Monoclinic HfZrI4Cl2 from first principles

HfZrI4Cl2 was built from ZrI2Cl (Ama2) by making a 1 + 1 superlattice of Zr and Hf (100) planes (on the ordered crystal's own axes).

VASP relaxed the cell in r2SCAN+D3(BJ), with PBE PAW potentials (Cl, Zr_sv, I, Hf_pv), a 450 eV cutoff, Gaussian smearing of 0.1 eV. That geometry also served for optPBE-vdW (VASP). A copy was also relaxed with rev-vdW-DF2 (VASP).

Computing times, on virtual CPUs of a shared Intel Xeon server
Method | k-points | One run
r2SCAN+D3(BJ) (VASP) | 6×6×6 | not given
r2SCAN+D3(BJ) (GPAW) | 6×6×6 | 5 min on 8 CPUs
rev-vdW-DF2 (VASP) | 6×6×6 | not given
optPBE-vdW (VASP) | 6×6×6 | not given
r2SCAN+rVV10 (VASP) | 6×6×6 | not given
One run is the wall time to compute the 8-atom cell from scratch, at fixed geometry with those k-points, plus any analysis of its bands, orbitals and charges, which differs between methods.

The formation energy's elemental references include the I2 molecule. optPBE-vdW is a nonlocal van der Waals functional whose exchange was fitted to molecular dimers. The density of states is a broadened average over interpolated bands, and can be 20% or more from the value at the Fermi level itself. A review of the runs doubts the band gap and density of states from r2SCAN+D3(BJ) (VASP) and r2SCAN+rVV10 (VASP), as the cell's symmetry or starting geometry may have kept it from a lower structure.

The crystal is monoclinic (C2). Its primitive cell in extended XYZ format, in Å:
8
Lattice="0.0077 0.013 6.2849 7.1895 -0.0094 0.0085 -3.4911 6.285 0.0085" pbc="T T T"
Cl -1.48 6.169 1.549
Cl -2.408 4.595 4.753
Hf -3.462 6.268 0.008
Zr 7.162 0.015 3.151
I -1.112 2.14 1.521
I 1.295 6.225 4.781
I 2.6 4.116 1.576
I 1.365 2.02 4.726

Formation energy (eV/atom): r2SCAN+D3(BJ) gives −1.561, rev-vdW-DF2 gives −1.451
Volume per atom (Å³): r2SCAN+D3(BJ) gives 35.47, rev-vdW-DF2 gives 34.46
Density of states within 0.4 eV of E_F (states/eV per atom): r2SCAN+D3(BJ) gives 0.43, rev-vdW-DF2 gives 0.54, optPBE-vdW gives 0.54

It has no band gap in r2SCAN+D3(BJ), and the states at the Fermi level are mainly Zr d and Hf d. With 7×8×8 k-points in place of 6×6×6, r2SCAN+D3(BJ) gives a density of states within 0.4 eV of E_F of 0.34 states/eV per atom.